Relaxed structures: CsRbPb2Cl6

In CsRbPb2Cl6, every Pb atom was replaced by Sn or Ba. Each began in the structure of CsRbPb2Cl6, and the atoms and the lattice relaxed within its symmetry.

CsRbSn2Cl6 (P4/mmm), unstable to distortion according to a learned potential, relaxed in PBEsol (Quantum ESPRESSO):
{"group": "P4/mmm", "cell": {"a": 5.498, "c": 11.007}, "sites": [["Cl", "1a", 0, 0, 0], ["Cl", "1b", 0, 0, 0.5], ["Cl", "4i", 0, 0.5, 0.2458], ["Cs", "1d", 0.5, 0.5, 0.5], ["Rb", "1c", 0.5, 0.5, 0], ["Sn", "2g", 0, 0, 0.2488]]}

CsRbBa2Cl6 (P4/mmm), held on the lattice of CsRbPb2Cl6, relaxed in PBEsol (Quantum ESPRESSO):
{"group": "P4/mmm", "cell": {"a": 5.61, "c": 11.229}, "sites": [["Ba", "2g", 0, 0, 0.2491], ["Cl", "1a", 0, 0, 0], ["Cl", "1b", 0, 0, 0.5], ["Cl", "4i", 0, 0.5, 0.2314], ["Cs", "1d", 0.5, 0.5, 0.5], ["Rb", "1c", 0.5, 0.5, 0]]}
